Crystal record: YHf2B6 (R-3m)

This crystal was modelled from YB2 (P6/mmm) by replacing 66.7% of the Y by Hf in an ordered pattern.

The geometry is from PBEsol (420 eV cutoff) under symmetry constraints. Values from the machine-learned potential PET-OMAD-S follow a separate relaxation.

Computing times, on virtual CPUs of a shared Intel Xeon (Granite Rapids) server
Method | k-points | One run
PBEsol | 7×7×7 | 30 s on 1 CPU
PET-OMAD-S | n/a | under 1 s on 1 CPU
One run is the wall time to compute the 9-atom cell from scratch, at fixed geometry with those k-points, plus any analysis of its bands, orbitals and charges, which differs between methods.

The density of states is a broadened average over interpolated bands, and can be 20% or more from the value at the Fermi level itself.

data_YHf2B6
_symmetry_space_group_name_H-M 'R-3m'
_symmetry_Int_Tables_number 166
_cell_length_a 5.502
_cell_length_b 5.502
_cell_length_c 10.669
_cell_angle_alpha 90
_cell_angle_beta 90
_cell_angle_gamma 120
loop_
_atom_site_label
_atom_site_fract_x
_atom_site_fract_y
_atom_site_fract_z
B1 0 0.3298 0
Hf1 0 0 0.1672
Y1 0 0 0.5

At 0 K, PBEsol finds no imaginary vibration at the zone centre. Its PBEsol energy of mixing from YB2 and HfB2 in the P6/mmm structure is +20 meV/atom.

Property | PBEsol | PET-OMAD-S
Formation energy (eV/atom) | −0.911 | −0.900
Volume per atom (Å³) | 10.36 | 10.38
Bulk modulus (GPa) | 230 | 208
Density of states within 0.4 eV of E_F (states/eV per atom) | 0.17 | n/a
Shear modulus (GPa) | 225 | 192
Debye temperature from elasticity (K) | 744 | 689

It has no band gap in PBEsol, and the states at the Fermi level are mainly Hf d and B p.